Computed properties of Co4CuIn3 (P3m1)

Co4CuIn3 was modelled from Ag4CuIn3 (P3m1; itself made from Ag by substitution) by replacing Ag by Co.

VASP relaxed the cell in r2SCAN, with PBE PAW potentials (Co, Cu, In_d), a 500 eV cutoff, Gaussian smearing of 0.1 eV. A copy was also relaxed with PBEsol (Quantum ESPRESSO) and the machine-learned potential MACE-MPA-0.

Computing times, on virtual CPUs of a shared Intel Xeon server
Method | k-points | One run
r2SCAN (VASP) | 15×15×2 | not given
PBEsol (Quantum ESPRESSO) | 15×15×2 | 6 min on 16 CPUs
MACE-MPA-0 | n/a | under 1 s on 1 CPU
One run is the wall time to compute the 8-atom cell from scratch, at fixed geometry with those k-points, plus any analysis of its bands, orbitals and charges, which differs between methods.

A machine-learned potential finds that this structure, once disturbed, distorts and gains at least 215 meV per atom. r2SCAN tends to overstate a metal's moments. The spins were started parallel, and another order may lie lower.

The crystal is trigonal (P3m1). Its primitive cell in JSON:
{"lattice_angstrom": [[0.0, -2.5674, 1.4823], [0.0, 2.5674, 1.4823], [-16.3334, 0.0, 0.0]], "species": ["Cu", "Co", "Co", "Co", "Co", "In", "In", "In"], "fractional": [[0.0, 0.0, 0.2567], [0.0, 0.0, 0.9985], [0.6667, 0.3333, 0.3671], [0.0, 0.0, 0.7398], [0.3333, 0.6667, 0.6389], [0.3333, 0.6667, 0.125], [0.0, 0.0, 0.5023], [0.6667, 0.3333, 0.8718]]}

Method | Formation energy (eV/atom) | Spin moment per atom (μB) | Volume per atom (Å³) | Bulk modulus (GPa)
r2SCAN | 0.361 | 0.85 | 15.54 | n/a
PBEsol | 0.396 | 0.68 | 14.52 | n/a
MACE-MPA-0 | 0.400 | n/a | 15.53 | 94

It has no band gap in r2SCAN, and the states at the Fermi level are mainly Co d.

At 0 K, MACE-MPA-0 finds it unstable, with imaginary vibration in a supercell of 32 atoms (down to 109i cm⁻¹). In r2SCAN it is unstable against its elements.